Relaxed structures: Pb2HfTiO6

Biaxial strain was applied to Pb2HfTiO6 in the (001) plane. Positive strain is tensile. The atoms and the rest of the lattice relaxed, so that the only stress is the imposed one.

Pb2HfTiO6 (I4/m), -1.6% biaxial strain in the (001) plane, relaxed in PBEsol (VASP):
{"group": "I4/m", "cell": {"a": 5.547, "c": 8.182}, "sites": [["Hf", "2a", 0, 0, 0], ["O", "4e", 0, 0, 0.2552], ["O", "8h", 0.1988, 0.7131, 0.5], ["Pb", "4d", 0, 0.5, 0.25], ["Ti", "2b", 0, 0, 0.5]]}

Pb2HfTiO6 (I4/m), -0.8% biaxial strain in the (001) plane, relaxed in PBEsol (VASP):
{"group": "I4/m", "cell": {"a": 5.592, "c": 8.128}, "sites": [["Hf", "2a", 0, 0, 0], ["O", "4e", 0, 0, 0.2557], ["O", "8h", 0.2024, 0.7162, 0.5], ["Pb", "4d", 0, 0.5, 0.25], ["Ti", "2b", 0, 0, 0.5]]}

Pb2HfTiO6 (I4/m), +0.8% biaxial strain in the (001) plane, relaxed in PBEsol (VASP):
{"group": "I4/m", "cell": {"a": 5.683, "c": 8.029}, "sites": [["Hf", "2a", 0, 0, 0], ["O", "4e", 0, 0, 0.2566], ["O", "8h", 0.2092, 0.7217, 0.5], ["Pb", "4d", 0, 0.5, 0.25], ["Ti", "2b", 0, 0, 0.5]]}

Pb2HfTiO6 (I4/m), +1.6% biaxial strain in the (001) plane, relaxed in PBEsol (VASP):
{"group": "I4/m", "cell": {"a": 5.728, "c": 7.984}, "sites": [["Hf", "2a", 0, 0, 0], ["O", "4e", 0, 0, 0.2571], ["O", "8h", 0.212, 0.7238, 0.5], ["Pb", "4d", 0, 0.5, 0.25], ["Ti", "2b", 0, 0, 0.5]]}

Pb2HfTiO6 (I4/m), +1.6% biaxial strain in the (001) plane, other dimensions held, relaxed in PBEsol (VASP):
{"group": "I4/m", "cell": {"a": 5.728, "c": 8.076}, "sites": [["Hf", "2a", 0, 0, 0], ["O", "4e", 0, 0, 0.2566], ["O", "8h", 0.211, 0.7231, 0.5], ["Pb", "4d", 0, 0.5, 0.25], ["Ti", "2b", 0, 0, 0.5]]}
